Relaxed structures: PbBi

Films of PbBi with (001) faces were cut to different thicknesses. Each has the bulk's composition, and bare surfaces. The in-plane lattice was held at the bulk's, and all atoms relaxed.

PbBi (Fm-3m), relaxed in PBEsol (Quantum ESPRESSO):
{"group": "Fm-3m", "cell": {"a": 6.409}, "sites": [["Bi", "4b", 0, 0, 0.5], ["Pb", "4a", 0, 0, 0]]}

The (001) surface of PbBi (Fm-3m), 6.4 Å film, relaxed in PBEsol (Quantum ESPRESSO):
4
Lattice="4.5322 0 0 0 4.5322 0 0 0 16.2037" pbc="T T F"
Bi 2.266 0 6.18
Pb 0 2.266 6.964
Pb 2.266 0 9.24
Bi 0 2.266 10.023

The (001) surface of PbBi (Fm-3m), 9.6 Å film, relaxed in PBEsol (Quantum ESPRESSO):
6
Lattice="4.5322 0 0 0 4.5322 0 0 0 19.4073" pbc="T T F"
Bi 2.266 0 6.449
Pb 0 2.266 6.604
Pb 2.266 0 9.704
Bi 0 2.266 9.704
Pb 0 2.266 12.803
Bi 2.266 0 12.958

The (001) surface of PbBi (Fm-3m), 12.8 Å film, relaxed in PBEsol (Quantum ESPRESSO):
8
Lattice="4.5322 0 0 0 4.5322 0 0 0 22.611" pbc="T T F"
Pb 0 2.266 5.937
Bi 2.266 0 6.954
Bi 0 2.266 9.042
Pb 2.266 0 10.112
Pb 0 2.266 12.499
Bi 2.266 0 13.569
Bi 0 2.266 15.657
Pb 2.266 0 16.674

The (001) surface of PbBi (Fm-3m), 16.0 Å film, relaxed in PBEsol (Quantum ESPRESSO):
10
Lattice="4.5322 0 0 0 4.5322 0 0 0 25.8146" pbc="T T F"
Bi 2.266 0 6.269
Pb 0 2.266 6.705
Pb 2.266 0 9.472
Bi 0 2.266 9.766
Bi 2.266 0 12.907
Pb 0 2.266 12.907
Bi 0 2.266 16.049
Pb 2.266 0 16.343
Pb 0 2.266 19.109
Bi 2.266 0 19.546
